Relaxed structures: TiW2Ta2

A uniaxial stress strained TiW2Ta2 along [001]. Positive strain is tensile. Indices refer to the conventional cell of the ordered crystal (Cm). The atoms and the rest of the lattice relaxed, so that the only stress is the imposed one.

TiW2Ta2 (Cm), relaxed in PBE (VASP):
{"group": "Cm", "cell": {"a": 13.357, "b": 4.567, "c": 2.813, "beta": 97.7}, "sites": [["Ta", "2a", 0.1982, 0, 0.8043], ["Ta", "2a", 0.3025, 0.5, 0.2106], ["Ti", "2a", 0.0969, 0.5, 0.3837], ["W", "2a", 0.4032, 0, 0.6162], ["W", "2a", 0.4992, 0.5, 0.9852]]}

TiW2Ta2 (Cm), -1.2% uniaxial strain along [001], relaxed in PBE (VASP):
{"group": "Cm", "cell": {"a": 13.409, "b": 4.584, "c": 2.779, "beta": 97.48}, "sites": [["Ta", "2a", 0.1981, 0, 0.8044], ["Ta", "2a", 0.3025, 0.5, 0.211], ["Ti", "2a", 0.0969, 0.5, 0.383], ["W", "2a", 0.4032, 0, 0.6162], ["W", "2a", 0.4993, 0.5, 0.9855]]}

TiW2Ta2 (Cm), -2.4% uniaxial strain along [001], relaxed in PBE (VASP):
{"group": "Cm", "cell": {"a": 13.457, "b": 4.603, "c": 2.746, "beta": 97.25}, "sites": [["Ta", "2a", 0.198, 0, 0.8044], ["Ta", "2a", 0.3025, 0.5, 0.2117], ["Ti", "2a", 0.0969, 0.5, 0.3818], ["W", "2a", 0.4032, 0, 0.6161], ["W", "2a", 0.4994, 0.5, 0.986]]}

TiW2Ta2 (Cm), -3.6% uniaxial strain along [001], relaxed in PBE (VASP):
{"group": "Cm", "cell": {"a": 13.502, "b": 4.624, "c": 2.712, "beta": 97.05}, "sites": [["Ta", "2a", 0.1979, 0, 0.8041], ["Ta", "2a", 0.3026, 0.5, 0.2125], ["Ti", "2a", 0.0969, 0.5, 0.3807], ["W", "2a", 0.4032, 0, 0.6161], ["W", "2a", 0.4994, 0.5, 0.9865]]}

TiW2Ta2 (Cm), -3.6% uniaxial strain along [001], other dimensions held, relaxed in PBE (VASP):
{"group": "Cm", "cell": {"a": 13.348, "b": 4.567, "c": 2.712, "beta": 97.43}, "sites": [["Ta", "2a", 0.1979, 0, 0.8036], ["Ta", "2a", 0.3021, 0.5, 0.2101], ["Ti", "2a", 0.0972, 0.5, 0.3835], ["W", "2a", 0.4032, 0, 0.6148], ["W", "2a", 0.4996, 0.5, 0.9881]]}
